Relaxed structures: Rb2KPdF6

One point defect at a time was put into Rb2KPdF6: F vacancy (2-fold site); Rb vacancy; Rb interstitial. The perfect cell has 30 atoms. Its lattice was held, and the atoms relaxed.

Rb2KPdF6 (I4/m), relaxed in PBEsol:
{"group": "I4/m", "cell": {"a": 6.145, "c": 9.422}, "sites": [["F", "4e", 0, 0, 0.267], ["F", "8h", 0.1517, 0.2804, 0.5], ["K", "2a", 0, 0, 0], ["Pd", "2b", 0, 0, 0.5], ["Rb", "4d", 0, 0.5, 0.25]]}

Rb2KPdF6 (I4/m), relaxed in r2SCAN+rVV10:
{"group": "I4/m", "cell": {"a": 6.105, "c": 9.386}, "sites": [["F", "4e", 0, 0, 0.2671], ["F", "8h", 0.1541, 0.2813, 0.5], ["K", "2a", 0, 0, 0], ["Pd", "2b", 0, 0, 0.5], ["Rb", "4d", 0, 0.5, 0.25]]}

A neutral F vacancy (2-fold site) in Rb2KPdF6 (I4/m), 30-atom cell, relaxed in r2SCAN:
29
Lattice="-6.1618 0 0 0 -6.1618 0 3.0809 -3.0809 14.155" pbc="T T T"
K 0 -6.162 0.04
F -2.084 -4.778 0.116
F -4.778 -4.078 0.116
Pd -3.081 -3.081 0.102
F -1.384 -2.084 0.116
F -4.078 -1.384 0.116
F -3.081 -3.081 2.248
Rb -3.081 -6.162 2.494
Rb 0 -3.081 2.494
F -4.763 -4.792 4.347
F -1.369 -4.763 4.347
F -4.792 -1.398 4.347
F -1.398 -1.369 4.347
Pd 0 -6.162 4.369
K -3.081 -3.081 4.804
F 0 -6.162 7.025
Rb -3.081 -6.162 7.061
Rb 0 -3.081 7.061
F -3.081 -3.081 7.3
F -3.979 -7.498 9.504
K 0 -6.162 9.481
F -2.182 -4.826 9.504
F 1.336 -3.979 9.504
Pd -3.081 -3.081 9.502
F -1.336 -2.182 9.504
F -3.081 -3.081 11.726
Rb -3.081 -6.162 11.849
Rb 0 -3.081 11.849
F 0 -6.162 12.069

A neutral F vacancy (2-fold site) in Rb2KPdF6 (I4/m), 30-atom cell, relaxed in PBEsol:
29
Lattice="-6.1447 0 0 0 -6.1447 0 3.0724 -3.0724 14.1329" pbc="T T T"
K 0 -6.145 0.028
F -2.094 -4.776 0.113
F -4.776 -4.051 0.113
Pd -3.072 -3.072 0.1
F -1.369 -2.094 0.113
F -4.051 -1.369 0.113
F -3.072 -3.072 2.244
Rb -3.072 -6.145 2.493
Rb 0 -3.072 2.493
Pd 0 -6.145 4.343
F -4.749 -4.784 4.32
F -1.361 -4.749 4.32
F -4.784 -1.396 4.32
F -1.396 -1.361 4.32
K -3.072 -3.072 4.786
F 0 -6.145 7.042
Rb -3.072 -6.145 7.086
Rb 0 -3.072 7.086
F -3.072 -3.072 7.282
F -3.95 -7.466 9.494
K 0 -6.145 9.475
F -2.195 -4.823 9.494
F 1.322 -3.95 9.494
Pd -3.072 -3.072 9.49
F -1.322 -2.195 9.494
F -3.072 -3.072 11.711
Rb -3.072 -6.145 11.835
Rb 0 -3.072 11.835
F 0 -6.145 12.045

A neutral F vacancy (2-fold site) in Rb2KPdF6 (I4/m), 30-atom cell, relaxed in r2SCAN+rVV10:
29
Lattice="-6.105 0 0 0 -6.105 0 3.0525 -3.0525 14.0797" pbc="T T T"
K 0 -6.105 0.055
F -2.079 -4.759 0.118
F -4.759 -4.026 0.118
Pd -3.052 -3.052 0.103
F -1.346 -2.079 0.118
F -4.026 -1.346 0.118
F -3.052 -3.052 2.253
Rb -3.052 -6.105 2.48
Rb 0 -3.052 2.48
Pd 0 -6.105 4.349
F -4.708 -4.743 4.338
F -1.362 -4.708 4.338
F -4.743 -1.397 4.338
F -1.397 -1.362 4.338
K -3.052 -3.052 4.798
Rb -3.052 -6.105 6.99
F 0 -6.105 6.971
Rb 0 -3.052 6.99
F -3.052 -3.052 7.267
F -3.926 -7.405 9.446
K 0 -6.105 9.423
F -2.178 -4.805 9.446
F 1.3 -3.926 9.446
Pd -3.052 -3.052 9.45
F -1.3 -2.178 9.446
F -3.052 -3.052 11.663
Rb -3.052 -6.105 11.792
Rb 0 -3.052 11.792
F 0 -6.105 11.993

A neutral Rb vacancy in Rb2KPdF6 (I4/m), 30-atom cell, relaxed in r2SCAN:
{"group": "I-4", "cell": {"a": 6.162, "c": 28.31}, "sites": [["F", "4e", 0, 0, 0.092], ["F", "4e", 0, 0, 0.2342], ["F", "4e", 0, 0, 0.4193], ["F", "8g", 0.1588, 0.7252, 0.8366], ["F", "8g", 0.163, 0.7251, 0.4998], ["F", "8g", 0.1676, 0.7371, 0.1625], ["K", "2a", 0, 0, 0], ["K", "4e", 0, 0, 0.3262], ["Pd", "2b", 0, 0, 0.5], ["Pd", "4e", 0, 0, 0.1638], ["Rb", "2d", 0, 0.5, 0.75], ["Rb", "4f", 0, 0.5, 0.0835], ["Rb", "4f", 0, 0.5, 0.5822]]}

A neutral Rb vacancy in Rb2KPdF6 (I4/m), 30-atom cell, relaxed in PBEsol:
{"group": "I-4", "cell": {"a": 6.145, "c": 28.266}, "sites": [["F", "4e", 0, 0, 0.0914], ["F", "4e", 0, 0, 0.2345], ["F", "4e", 0, 0, 0.4206], ["F", "8g", 0.1571, 0.7218, 0.4998], ["F", "8g", 0.158, 0.7236, 0.8367], ["F", "8g", 0.1666, 0.7354, 0.1623], ["K", "2a", 0, 0, 0], ["K", "4e", 0, 0, 0.3262], ["Pd", "2b", 0, 0, 0.5], ["Pd", "4e", 0, 0, 0.1637], ["Rb", "2d", 0, 0.5, 0.75], ["Rb", "4f", 0, 0.5, 0.0841], ["Rb", "4f", 0, 0.5, 0.5829]]}

A neutral Rb vacancy in Rb2KPdF6 (I4/m), 30-atom cell, relaxed in r2SCAN+rVV10:
{"group": "I-4", "cell": {"a": 6.105, "c": 28.159}, "sites": [["F", "4f", 0, 0.5, 0.1692], ["F", "4f", 0, 0.5, 0.5155], ["F", "4f", 0, 0.5, 0.6583], ["F", "8g", 0.1567, 0.2216, 0.5866], ["F", "8g", 0.1615, 0.2218, 0.2498], ["F", "8g", 0.1653, 0.2328, 0.9126], ["K", "2d", 0, 0.5, 0.75], ["K", "4f", 0, 0.5, 0.076], ["Pd", "2c", 0, 0.5, 0.25], ["Pd", "4f", 0, 0.5, 0.5862], ["Rb", "2b", 0, 0, 0.5], ["Rb", "4e", 0, 0, 0.1666], ["Rb", "4e", 0, 0, 0.3321]]}
